Orthorhombic Sr2Ni3O5 from first principles

Sr2Ni3O5 was derived from Sr2Cu3O5 (Cmmm) by replacing Cu by Ni.

Method
We optimised the atoms and lattice with plane-wave r2SCAN in VASP, keeping the symmetry. For comparison we relaxed it with PBEsol (VASP) and the machine-learned potential PET-OMat-S.

Computing times, on virtual CPUs of a shared Intel Xeon server
Method | k-points | One run
r2SCAN (VASP) | 9×8×8 | not given
r2SCAN (GPAW) | 9×8×8 | 57 min on 8 CPUs
PBEsol (VASP) | 9×8×8 | not given
mBEEF (VASP) | 9×8×8 | not given
PET-OMat-S | n/a | under 1 s on 1 CPU
One run is the wall time to compute the 10-atom cell from scratch, at fixed geometry with those k-points, plus any analysis of its bands, orbitals and charges, which differs between methods.

r2SCAN tends to overstate a metal's moments. r2SCAN often misses the gap of magnetic compounds like this one. The spins were started parallel, and another order may lie lower.

Structure
The crystal is orthorhombic (Cmmm). Its primitive cell in JSON:
{"lattice_angstrom": [[0.0, 0.0, -3.5381], [-3.7585, 0.0, 0.0], [-1.8792, 9.7001, 0.0]], "species": ["O", "O", "O", "O", "O", "Ni", "Ni", "Ni", "Sr", "Sr"], "fractional": [[0.5, 0.0, 0.0], [0.5, 0.7945, 0.4111], [0.5, 0.2055, 0.5889], [0.5, 0.6, 0.8], [0.5, 0.4, 0.2], [0.5, 0.5, 0.0], [0.5, 0.6978, 0.6045], [0.5, 0.3022, 0.3955], [0.0, 0.8988, 0.2025], [0.0, 0.1012, 0.7975]]}

Properties
Property | Method and value
Formation energy (eV/atom) | r2SCAN gives −1.820
Spin moment per atom (μB) | r2SCAN gives 0.21, PBEsol gives 0.10
Volume per atom (Å³) | r2SCAN gives 12.90, PET-OMat-S gives 13.44
Bulk modulus (GPa) | PET-OMat-S gives 87

It has no band gap in r2SCAN, and the states at the Fermi level are mainly Ni d. PBEsol+DMFT in the program w2dynamics has no result, as it moved more charge than its fixed density allows.

Stability
At 0 K, PET-OMat-S finds it unstable, with imaginary vibration in a supercell of 40 atoms (down to 52i cm⁻¹).